Relaxed structures: MgCdZnSe3

In MgCdZnSe3, a fraction x of the Se atoms was replaced by S. Every composition used one cell of 12 atoms with 6 of these sites, and the atoms and the lattice relaxed.

MgCdZnSe3 (Cm), relaxed in LDA (VASP):
{"group": "Cm", "cell": {"a": 13.663, "b": 4.104, "c": 5.844, "beta": 115.28}, "sites": [["Cd", "2a", 0.0024, 0, 0.0053], ["Mg", "2a", 0.3305, 0, 0.3293], ["Se", "2a", 0.0048, 0.5, 0.7344], ["Se", "2a", 0.1701, 0, 0.4432], ["Se", "2a", 0.3249, 0.5, 0.0701], ["Zn", "2a", 0.1674, 0.5, 0.6677]]}

MgCdZnSe2S (P1), relaxed in r2SCAN (our DFT code):
12
Lattice="6.8207 -2.0554 -0.0174 4.3272 2.0561 5.2661 -2.4933 -4.1094 5.282" pbc="T T T"
Mg 3.693 -0.069 1.683
Se 1.203 -0.002 2.32
Zn 0.53 -2.055 3.531
Zn 7.488 -0.001 3.577
S 5.038 -4.109 3.841
Se 5.055 0.001 3.855
Cd 4.293 -6.107 5.241
Cd 4.361 -2.112 5.272
S 8.589 -0.004 5.647
Se 1.741 -2.049 5.665
Mg 8.091 -1.985 7.013
Se 5.585 -2.051 7.616

MgCdZnSe2S (P1), relaxed in PBEsol (our DFT code):
12
Lattice="6.7823 -2.0458 -0.0152 4.304 2.0451 5.2378 -2.4771 -4.0885 5.2517" pbc="T T T"
Mg 3.674 -0.072 1.673
Se 1.185 -0.003 2.307
Zn 0.523 -2.046 3.511
Zn 7.447 -0.002 3.556
S 5.01 -4.089 3.838
Se 5.03 0.001 3.846
Cd 4.274 -6.077 5.213
Cd 4.339 -2.101 5.243
Se 1.741 -2.037 5.624
S 8.554 -0.006 5.603
Mg 8.05 -1.973 6.979
Se 5.544 -2.041 7.573

MgCdZnSe2S (P1), relaxed in HISS (our DFT code):
12
Lattice="6.8054 -2.0525 -0.0152 4.3191 2.0529 5.2526 -2.4859 -4.1032 5.2664" pbc="T T T"
Mg 3.688 -0.071 1.68
Se 1.199 -0.002 2.307
Zn 0.53 -2.052 3.522
Zn 7.473 -0.002 3.568
S 5.021 -4.102 3.842
Se 5.04 0.001 3.853
Cd 4.286 -6.1 5.225
Cd 4.352 -2.107 5.254
S 8.58 -0.004 5.634
Se 1.746 -2.046 5.651
Mg 8.077 -1.981 6.999
Se 5.571 -2.048 7.588

MgCdZnSe2S (P1), relaxed in HSE06 (our DFT code):
12
Lattice="6.8402 -2.0634 -0.0144 4.3419 2.0639 5.278 -2.4979 -4.1249 5.2908" pbc="T T T"
Mg 3.708 -0.071 1.688
Se 1.211 -0.002 2.316
Zn 0.534 -2.063 3.539
Zn 7.513 -0.002 3.586
S 5.044 -4.124 3.856
Se 5.064 0.001 3.868
Cd 4.308 -6.133 5.249
Cd 4.373 -2.117 5.279
Se 1.753 -2.056 5.685
S 8.623 -0.005 5.669
Mg 8.118 -1.991 7.034
Se 5.605 -2.059 7.622

Mg2Cd2Zn2Se3S3 (P1), relaxed in PBEsol (our DFT code):
12
Lattice="6.7173 -2.0309 -0.018 4.2609 2.0311 5.2001 -2.4565 -4.0618 5.2178" pbc="T T T"
Mg 3.702 -0.069 1.739
Se 1.181 0.005 2.288
Zn 0.521 -2.031 3.483
Zn 7.289 0 3.537
S 4.953 -4.064 3.811
S 4.983 0.002 3.828
Cd 4.317 -2.035 5.161
Se 1.735 -2.033 5.592
S 8.461 0.003 5.558
Mg 7.962 -1.961 6.922
Se 5.466 -2.036 7.511
Cd 1.789 -2.028 10.362

Mg2Cd2Zn2Se3S3 (P1), relaxed in LDA (VASP):
12
Lattice="6.6543 -2.0113 -0.017 4.2216 2.0116 5.1516 -2.4329 -4.0228 5.1685" pbc="T T T"
Mg 3.667 -0.068 1.724
Se 1.173 0.005 2.269
Zn 0.517 -2.013 3.448
Zn 7.222 -0.001 3.503
S 4.908 -4.024 3.774
S 4.939 0.003 3.79
Cd 4.275 -2.014 5.115
Se 1.715 -2.014 5.54
S 8.379 0.003 5.505
Mg 7.888 -1.943 6.857
Se 5.418 -2.017 7.443
Cd 1.772 -2.007 10.266

Mg2Cd2Zn2Se3S3 (P1), relaxed in HISS (our DFT code):
12
Lattice="6.7406 -2.0382 -0.0193 4.2746 2.0384 5.2144 -2.4661 -4.0766 5.2336" pbc="T T T"
Mg 3.713 -0.067 1.742
Se 1.194 0.004 2.289
Zn 0.527 -2.039 3.496
Zn 7.316 0 3.546
S 4.964 -4.078 3.815
S 4.992 0.001 3.83
Cd 4.328 -2.042 5.173
Se 1.74 -2.04 5.62
S 8.485 0.002 5.589
Mg 7.987 -1.97 6.943
Se 5.491 -2.042 7.525
Cd 1.791 -2.035 10.389

Mg2Cd2Zn2Se3S3 (P1), relaxed in HSE06 (our DFT code):
12
Lattice="6.7753 -2.049 -0.019 4.297 2.0493 5.2389 -2.4784 -4.0982 5.2577" pbc="T T T"
Mg 3.732 -0.068 1.75
Se 1.206 0.004 2.298
Zn 0.531 -2.049 3.512
Zn 7.354 0 3.563
S 4.987 -4.099 3.829
S 5.015 0.001 3.843
Cd 4.348 -2.053 5.196
S 8.528 0.002 5.622
Se 1.747 -2.05 5.653
Mg 8.029 -1.98 6.975
Se 5.525 -2.053 7.559
Cd 1.8 -2.046 10.437

Mg2Cd2Zn2SeS5 (P1), relaxed in PBEsol (our DFT code):
12
Lattice="6.6226 -1.9961 -0.0165 4.2017 1.9964 5.1145 -2.4209 -3.992 5.1306" pbc="T T T"
Cd 0.024 0.001 0.019
S 1.181 0.001 2.273
Zn 7.202 -0.062 3.445
Zn 0.583 -1.932 3.456
S 4.895 0.004 3.738
S 4.914 -3.996 3.754
Cd 4.175 -1.997 5.077
S 1.693 -2.002 5.49
S 8.344 0.006 5.476
Mg 1.152 -3.993 6.805
Mg 7.872 -1.997 6.776
Se 5.393 -1.995 7.383

Mg2Cd2Zn2SeS5 (P1), relaxed in HISS (our DFT code):
12
Lattice="6.6465 -2.0035 -0.0164 4.217 2.0037 5.1295 -2.4296 -4.0069 5.1457" pbc="T T T"
Cd 0.022 0.002 0.015
S 1.197 0.001 2.273
Zn 0.587 -1.942 3.468
Zn 7.229 -0.06 3.456
S 4.906 0.003 3.744
S 4.925 -4.01 3.757
Cd 4.189 -2.006 5.09
S 1.698 -2.008 5.52
S 8.371 0.004 5.506
Mg 1.158 -4.007 6.826
Mg 7.898 -2.004 6.797
Se 5.42 -2.003 7.398

Mg2Cd2Zn2SeS5 (P1), relaxed in HSE06 (our DFT code):
12
Lattice="6.6799 -2.014 -0.0157 4.2388 2.0142 5.154 -2.4411 -4.0279 5.1694" pbc="T T T"
Cd 0.021 0.001 0.014
S 1.209 0.001 2.281
Zn 0.592 -1.952 3.485
Zn 7.267 -0.06 3.473
S 4.948 -4.031 3.772
S 4.928 0.003 3.758
Cd 4.209 -2.016 5.113
S 8.412 0.005 5.54
S 1.705 -2.019 5.553
Mg 7.939 -2.015 6.83
Mg 1.166 -4.028 6.857
Se 5.452 -2.014 7.432

MgCdZnS3 (started in Cm), relaxed in LDA (VASP):
12
Lattice="6.5176 -1.9563 -0.0063 4.1427 1.9562 5.0367 -2.3749 -3.9128 5.0432" pbc="T T T"
Cd 0.016 0 0.028
S 1.171 0 2.242
Zn 0.599 -1.957 3.366
Zn 7.117 0 3.36
S 4.843 -3.913 3.683
S 4.843 0 3.682
Cd 4.158 -1.956 5.065
S 1.681 -1.957 5.396
S 8.199 0 5.39
Mg 1.149 -3.913 6.7
Mg 7.666 -1.957 6.694
S 5.314 -1.957 7.279

MgCdZnS3 (Cm), relaxed in HISS (our DFT code):
{"group": "Cm", "cell": {"a": 13.203, "b": 3.967, "c": 5.64, "beta": 115.27}, "sites": [["Cd", "2a", 0.0019, 0, 0.0044], ["Mg", "2a", 0.3305, 0, 0.3295], ["S", "2a", 0.004, 0.5, 0.7311], ["S", "2a", 0.1712, 0, 0.4428], ["S", "2a", 0.3246, 0.5, 0.0737], ["Zn", "2a", 0.1678, 0.5, 0.6686]]}
